Computed properties of HfNb5C3N3 (P3m1)

The starting structure is that of NbN (P6_3/mmc), with 1/6 of the Nb replaced by Hf and 1/2 of the N replaced by C in one ordered arrangement.

We optimised the atoms and lattice with plane-wave r2SCAN in our DFT code, keeping the symmetry. For comparison we relaxed it with PBEsol (our DFT code).

Computing times, on virtual CPUs of a shared AMD EPYC server
Method | k-points | One run
r2SCAN (our DFT code) | 11×11×2 | 64 s on 1 CPU
PBEsol (our DFT code) | 11×11×2 | 40 s on 1 CPU
r2SCAN-L (VASP) | 11×11×2 | not given
r2SCAN+SOC (our DFT code) | 11×11×2 | 2.2 min on 1 CPU
HSE06 (our DFT code) | 10×10×2 | 1.9 min on 4 CPUs
HSE03+SOC (our DFT code) | 10×10×2 | 3.8 min on 16 CPUs
PBEsol+DMFT (w2dynamics) | 14×14×2 | not given
One run is the wall time to compute the 12-atom cell from scratch, at fixed geometry with those k-points, plus any analysis of its bands, orbitals and charges, which differs between methods. DMFT's k-points and times are for primitive cells, which can have fewer atoms, and one run covers its bands and all the iterations of its loop.

The formation energy's elemental references include diamond-cubic C. The resistivity is only the part that phonons cause in a perfect, ordered crystal, by the Boltzmann equation with harmonic phonons and no thermal expansion. In tests, half of 74 compounds measured 1.1 to 2 times r2SCAN's value, or 1.2 to 2.1 times PBEsol's, in part from their defects. A quarter measured more, carbides often several times as much, and a few about a third less than was computed. Spin-orbit coupling is left out, and can matter with Hf: in tests with Ta, W, Re, Ir and Pt, leaving it out put the resistivity 4 to 36% low. The mean over directions is the inverse of the mean conductivity, and is near a polycrystal's value.

data_HfNb5C3N3
_symmetry_space_group_name_H-M 'P3m1'
_symmetry_Int_Tables_number 156
_cell_length_a 3.066
_cell_length_b 3.066
_cell_length_c 16.403
_cell_angle_alpha 90
_cell_angle_beta 90
_cell_angle_gamma 120
loop_
_atom_site_label
_atom_site_fract_x
_atom_site_fract_y
_atom_site_fract_z
C1 0.3333 0.6667 0.169
C2 0.3333 0.6667 0.004
C3 0.3333 0.6667 0.829
N1 0.3333 0.6667 0.4995
N2 0.3333 0.6667 0.3346
N3 0.3333 0.6667 0.6641
Nb1 0 0 0.2462
Nb2 0.6667 0.3333 0.0831
Nb3 0 0 0.5837
Nb4 0.6667 0.3333 0.4155
Nb5 0.6667 0.3333 0.7536
Hf1 0 0 0.9177

At 0 K, r2SCAN finds no imaginary vibration in a supercell of 600 atoms.

Formation energy (eV/atom): r2SCAN gives −1.000, PBEsol gives −0.972
Volume per atom (Å³): r2SCAN gives 11.13, PBEsol gives 10.90
Resistivity from phonons at 300 K (mean over directions), in μΩ cm: r2SCAN gives 71.4, PBEsol gives 50.2
Bulk modulus (GPa): PBEsol gives 310

It has no band gap in r2SCAN, and the states at the Fermi level are mainly Nb d. It has none in HSE06 or HSE03+SOC either. Dynamical mean-field theory (PBEsol+DMFT in w2dynamics; U = 3.1 eV and J = 0.48 eV on Nb d; a static U of 6 eV on N p) describes the paramagnet at 600 K. Such results depend on U and J, and some true Mott insulators stay metals. The paramagnet is a Fermi liquid. It has a mass enhancement of 1.1 and no large unscreened d moment.